Relaxed structures: RbK3N4F2

Hydrostatic pressure was applied to RbK3N4F2. The atoms and the lattice relaxed at each pressure.

RbK3N4F2 (Cm), relaxed in r2SCAN+SOC (our DFT code):
{"group": "Cm", "cell": {"a": 14.181, "b": 3.835, "c": 7.052, "beta": 94.89}, "sites": [["F", "2a", 0.4937, 0.5, 0.01], ["F", "2a", 0.4983, 0, 0.4914], ["K", "2a", 0.1063, 0, 0.3547], ["K", "2a", 0.3897, 0, 0.1459], ["K", "2a", 0.3945, 0.5, 0.6435], ["N", "2a", 0.2267, 0.5, 0.1881], ["N", "2a", 0.2309, 0, 0.6694], ["N", "2a", 0.2754, 0.5, 0.3297], ["N", "2a", 0.2782, 0, 0.8129], ["Rb", "2a", 0.1063, 0.5, 0.8545]]}

RbK3N4F2 (Cm), relaxed in LDA (CP2K):
{"group": "Cm", "cell": {"a": 13.825, "b": 3.703, "c": 6.779, "beta": 94.39}, "sites": [["F", "2a", 0.4932, 0.5, 0.0097], ["F", "2a", 0.498, 0, 0.4906], ["K", "2a", 0.1058, 0, 0.3514], ["K", "2a", 0.389, 0, 0.1487], ["K", "2a", 0.3953, 0.5, 0.6473], ["N", "2a", 0.2262, 0.5, 0.1866], ["N", "2a", 0.2309, 0, 0.6638], ["N", "2a", 0.2759, 0.5, 0.3353], ["N", "2a", 0.279, 0, 0.8149], ["Rb", "2a", 0.1067, 0.5, 0.8518]]}

RbK3N4F2 (Cm), at 5 GPa, relaxed in r2SCAN (our DFT code):
{"group": "Cm", "cell": {"a": 13.956, "b": 3.548, "c": 6.767, "beta": 95.82}, "sites": [["F", "2a", 0.4933, 0.5, 0.0103], ["F", "2a", 0.4978, 0, 0.489], ["K", "2a", 0.1056, 0, 0.3479], ["K", "2a", 0.389, 0, 0.1519], ["K", "2a", 0.3967, 0.5, 0.6512], ["N", "2a", 0.2269, 0.5, 0.1853], ["N", "2a", 0.2313, 0, 0.6638], ["N", "2a", 0.2753, 0.5, 0.3356], ["N", "2a", 0.2782, 0, 0.8162], ["Rb", "2a", 0.106, 0.5, 0.8487]]}

RbK3N4F2 (Cm), at 5 GPa, relaxed in PBEsol (our DFT code):
{"group": "Cm", "cell": {"a": 13.891, "b": 3.556, "c": 6.644, "beta": 94.94}, "sites": [["F", "2a", 0.4935, 0.5, 0.0095], ["F", "2a", 0.4979, 0, 0.4896], ["K", "2a", 0.1058, 0, 0.3477], ["K", "2a", 0.3887, 0, 0.1519], ["K", "2a", 0.3962, 0.5, 0.6515], ["N", "2a", 0.2268, 0.5, 0.1845], ["N", "2a", 0.2309, 0, 0.6624], ["N", "2a", 0.2754, 0.5, 0.3371], ["N", "2a", 0.278, 0, 0.817], ["Rb", "2a", 0.1068, 0.5, 0.8488]]}

RbK3N4F2 (Cm), at 5 GPa, relaxed in r2SCAN+SOC (our DFT code):
{"group": "Cm", "cell": {"a": 13.957, "b": 3.547, "c": 6.768, "beta": 95.84}, "sites": [["F", "2a", 0.4932, 0.5, 0.0102], ["F", "2a", 0.4978, 0, 0.489], ["K", "2a", 0.1056, 0, 0.3479], ["K", "2a", 0.389, 0, 0.1519], ["K", "2a", 0.3967, 0.5, 0.6512], ["N", "2a", 0.2269, 0.5, 0.1853], ["N", "2a", 0.2313, 0, 0.6639], ["N", "2a", 0.2753, 0.5, 0.3357], ["N", "2a", 0.2782, 0, 0.8162], ["Rb", "2a", 0.106, 0.5, 0.8487]]}

RbK3N4F2 (Cm), at 5 GPa, relaxed in HSE06 (our DFT code):
{"group": "Cm", "cell": {"a": 14.082, "b": 3.593, "c": 6.736, "beta": 95.43}, "sites": [["F", "2a", 0.0021, 0.5, 0.5101], ["F", "2a", 0.0066, 0, 0.9907], ["K", "2a", 0.1036, 0, 0.3506], ["K", "2a", 0.1108, 0.5, 0.8506], ["K", "2a", 0.3946, 0.5, 0.6501], ["N", "2a", 0.222, 0.5, 0.1851], ["N", "2a", 0.2245, 0, 0.6658], ["N", "2a", 0.2692, 0.5, 0.335], ["N", "2a", 0.2733, 0, 0.8133], ["Rb", "2a", 0.3932, 0, 0.1487]]}

RbK3N4F2 (Cm), at 5 GPa, relaxed in LDA (CP2K):
{"group": "Cm", "cell": {"a": 13.683, "b": 3.468, "c": 6.546, "beta": 95.04}, "sites": [["F", "2a", 0.4929, 0.5, 0.0109], ["F", "2a", 0.4975, 0, 0.4881], ["K", "2a", 0.1053, 0, 0.346], ["K", "2a", 0.3883, 0, 0.1534], ["K", "2a", 0.397, 0.5, 0.6532], ["N", "2a", 0.2265, 0.5, 0.1843], ["N", "2a", 0.2313, 0, 0.659], ["N", "2a", 0.2758, 0.5, 0.3404], ["N", "2a", 0.2788, 0, 0.8175], ["Rb", "2a", 0.1066, 0.5, 0.8472]]}

RbK3N4F2 (Cm), at 10 GPa, relaxed in r2SCAN (our DFT code):
{"group": "Cm", "cell": {"a": 14.099, "b": 3.256, "c": 6.673, "beta": 97.95}, "sites": [["F", "2a", 0.4936, 0.5, 0.0102], ["F", "2a", 0.4974, 0, 0.4879], ["K", "2a", 0.1054, 0, 0.3447], ["K", "2a", 0.3885, 0, 0.1542], ["K", "2a", 0.3975, 0.5, 0.6552], ["N", "2a", 0.2268, 0.5, 0.184], ["N", "2a", 0.231, 0, 0.6608], ["N", "2a", 0.2755, 0.5, 0.3391], ["N", "2a", 0.278, 0, 0.818], ["Rb", "2a", 0.1063, 0.5, 0.8458]]}

RbK3N4F2 (Cm), at 10 GPa, relaxed in PBEsol (our DFT code):
{"group": "Cm", "cell": {"a": 14.028, "b": 3.268, "c": 6.535, "beta": 96.9}, "sites": [["F", "2a", 0.4937, 0.5, 0.0099], ["F", "2a", 0.4976, 0, 0.4884], ["K", "2a", 0.1056, 0, 0.3443], ["K", "2a", 0.3881, 0, 0.1543], ["K", "2a", 0.3971, 0.5, 0.6555], ["N", "2a", 0.2267, 0.5, 0.1833], ["N", "2a", 0.2308, 0, 0.6588], ["N", "2a", 0.2755, 0.5, 0.341], ["N", "2a", 0.278, 0, 0.8186], ["Rb", "2a", 0.1071, 0.5, 0.8459]]}

RbK3N4F2 (Cm), at 10 GPa, relaxed in r2SCAN+SOC (our DFT code):
{"group": "Cm", "cell": {"a": 14.098, "b": 3.256, "c": 6.674, "beta": 97.96}, "sites": [["F", "2a", 0.0026, 0.5, 0.5121], ["F", "2a", 0.0064, 0, 0.9898], ["K", "2a", 0.1025, 0, 0.3448], ["K", "2a", 0.1115, 0.5, 0.8458], ["K", "2a", 0.3946, 0.5, 0.6553], ["N", "2a", 0.222, 0.5, 0.182], ["N", "2a", 0.2245, 0, 0.6609], ["N", "2a", 0.269, 0.5, 0.3392], ["N", "2a", 0.2732, 0, 0.816], ["Rb", "2a", 0.3937, 0, 0.1542]]}

RbK3N4F2 (Cm), at 10 GPa, relaxed in HSE06 (our DFT code):
{"group": "Cm", "cell": {"a": 14.112, "b": 3.336, "c": 6.592, "beta": 96.86}, "sites": [["F", "2a", 0.4936, 0.5, 0.0097], ["F", "2a", 0.4976, 0, 0.4887], ["K", "2a", 0.1053, 0, 0.3462], ["K", "2a", 0.3885, 0, 0.1525], ["K", "2a", 0.3971, 0.5, 0.6537], ["N", "2a", 0.2268, 0.5, 0.1848], ["N", "2a", 0.2309, 0, 0.6613], ["N", "2a", 0.2754, 0.5, 0.3382], ["N", "2a", 0.2778, 0, 0.8171], ["Rb", "2a", 0.107, 0.5, 0.8479]]}

RbK3N4F2 (Cm), at 10 GPa, relaxed in LDA (CP2K):
{"group": "Cm", "cell": {"a": 13.83, "b": 3.211, "c": 6.464, "beta": 96.92}, "sites": [["F", "2a", 0.4932, 0.5, 0.0111], ["F", "2a", 0.4972, 0, 0.4873], ["K", "2a", 0.1051, 0, 0.3431], ["K", "2a", 0.3877, 0, 0.1553], ["K", "2a", 0.3977, 0.5, 0.6568], ["N", "2a", 0.2264, 0.5, 0.1834], ["N", "2a", 0.2311, 0, 0.6558], ["N", "2a", 0.2759, 0.5, 0.3438], ["N", "2a", 0.2787, 0, 0.8187], ["Rb", "2a", 0.1069, 0.5, 0.8448]]}

RbK3N4F2 (Cm), at 15 GPa, relaxed in r2SCAN (our DFT code):
{"group": "Cm", "cell": {"a": 14.123, "b": 3.085, "c": 6.582, "beta": 98.99}, "sites": [["F", "2a", 0.0028, 0.5, 0.513], ["F", "2a", 0.0061, 0, 0.9895], ["K", "2a", 0.1022, 0, 0.3419], ["K", "2a", 0.1118, 0.5, 0.844], ["K", "2a", 0.3946, 0.5, 0.6576], ["N", "2a", 0.2222, 0.5, 0.1802], ["N", "2a", 0.2243, 0, 0.6585], ["N", "2a", 0.2692, 0.5, 0.3413], ["N", "2a", 0.2731, 0, 0.8174], ["Rb", "2a", 0.3936, 0, 0.1565]]}

RbK3N4F2 (Cm), at 15 GPa, relaxed in PBEsol (our DFT code):
{"group": "Cm", "cell": {"a": 14.099, "b": 3.08, "c": 6.442, "beta": 98.05}, "sites": [["F", "2a", 0.494, 0.5, 0.0102], ["F", "2a", 0.4973, 0, 0.4874], ["K", "2a", 0.1056, 0, 0.342], ["K", "2a", 0.3877, 0, 0.156], ["K", "2a", 0.3974, 0.5, 0.6584], ["N", "2a", 0.2268, 0.5, 0.1819], ["N", "2a", 0.2306, 0, 0.6564], ["N", "2a", 0.2756, 0.5, 0.3436], ["N", "2a", 0.2777, 0, 0.8203], ["Rb", "2a", 0.1072, 0.5, 0.8437]]}

RbK3N4F2 (Cm), at 15 GPa, relaxed in r2SCAN+SOC (our DFT code):
{"group": "Cm", "cell": {"a": 14.122, "b": 3.085, "c": 6.582, "beta": 98.99}, "sites": [["F", "2a", 0.4939, 0.5, 0.0105], ["F", "2a", 0.4972, 0, 0.4871], ["K", "2a", 0.1054, 0, 0.3424], ["K", "2a", 0.3882, 0, 0.156], ["K", "2a", 0.3978, 0.5, 0.6581], ["N", "2a", 0.2269, 0.5, 0.1826], ["N", "2a", 0.2308, 0, 0.6587], ["N", "2a", 0.2756, 0.5, 0.3415], ["N", "2a", 0.2778, 0, 0.8197], ["Rb", "2a", 0.1064, 0.5, 0.8435]]}

RbK3N4F2 (Cm), at 15 GPa, relaxed in HSE06 (our DFT code):
{"group": "Cm", "cell": {"a": 14.168, "b": 3.139, "c": 6.502, "beta": 98.13}, "sites": [["F", "2a", 0.4938, 0.5, 0.01], ["F", "2a", 0.4974, 0, 0.4878], ["K", "2a", 0.1056, 0, 0.3435], ["K", "2a", 0.3881, 0, 0.1548], ["K", "2a", 0.3973, 0.5, 0.6566], ["N", "2a", 0.2269, 0.5, 0.1831], ["N", "2a", 0.2308, 0, 0.659], ["N", "2a", 0.2754, 0.5, 0.3408], ["N", "2a", 0.2775, 0, 0.819], ["Rb", "2a", 0.1071, 0.5, 0.8453]]}

RbK3N4F2 (Cm), at 15 GPa, relaxed in LDA (CP2K):
{"group": "Cm", "cell": {"a": 13.894, "b": 3.046, "c": 6.382, "beta": 97.96}, "sites": [["F", "2a", 0.4934, 0.5, 0.0114], ["F", "2a", 0.497, 0, 0.4862], ["K", "2a", 0.1052, 0, 0.3409], ["K", "2a", 0.3873, 0, 0.1569], ["K", "2a", 0.3981, 0.5, 0.6595], ["N", "2a", 0.2266, 0.5, 0.1822], ["N", "2a", 0.231, 0, 0.6537], ["N", "2a", 0.2759, 0.5, 0.3462], ["N", "2a", 0.2784, 0, 0.8202], ["Rb", "2a", 0.107, 0.5, 0.8427]]}
